Crystal record: Hg2Pd3 (C2/m)

This crystal was modelled from Au2Ag3 (C2/m) by replacing Au by Hg, then replacing Ag by Pd.

How was it computed?
The geometry is from PBEsol (420 eV cutoff) under symmetry constraints. Values from the hybrid HSE06, the machine-learned potential MACE-MPA-0 and r2SCAN follow a separate relaxation.

Computing times, on virtual CPUs of a shared AMD EPYC server
Method | k-points | One run
PBEsol | 11×11×8 | 63 s on 1 CPU
r2SCAN | 11×11×8 | 59 s on 1 CPU
HSE06 | 9×9×7 | 78 s on 8 CPUs
HISS | 9×9×7 | 40 s on 8 CPUs
MACE-MPA-0 | n/a | under 1 s on 1 CPU
One run is the wall time to compute the 5-atom cell from scratch, at fixed geometry with those k-points, plus any analysis of its bands, orbitals and charges, which differs between methods.

HSE06 tends to make a metal's bands too wide and its moments too large, so a GGA is often nearer to measurement. The density of states is a broadened average over interpolated bands, and can be 20% or more from the value at the Fermi level itself.

Where are the atoms?
The crystal is monoclinic (C2/m). Its primitive cell in fractional coordinates:
a, b, c = 5, 5, 6.46 Å; α, β, γ = 131.75°, 131.75°, 48.08°
Pd 0 0 0
Pd 0.4021 0.4021 0.2033
Pd 0.5979 0.5979 0.7967
Hg 0.2071 0.2071 0.6173
Hg 0.7929 0.7929 0.3827

What is known of its stability?
At 0 K, PBEsol finds no imaginary vibration at the zone centre.

What does the calculation predict?
Property | PBEsol | HSE06 | MACE-MPA-0 | r2SCAN
Formation energy (eV/atom) | −0.193 | −0.319 | −0.129 | −0.183
Volume per atom (Å³) | 16.44 | 17.00 | 17.57 | 16.96
Bulk modulus (GPa) | 155 | n/a | 113 | 135
Density of states at E_F (states/eV per atom) | 0.41 | 0.32 | n/a | 0.38
Shear modulus (GPa) | 37 | n/a | 29 | 31
Debye temperature from elasticity (K) | 211 | n/a | 189 | 193
Highest phonon at Γ (cm⁻¹) | 174 | 165 | 146 | 165

It has no band gap in PBEsol, and the states at the Fermi level are mainly Pd d and Pd s. It has none in HSE06 or HISS either.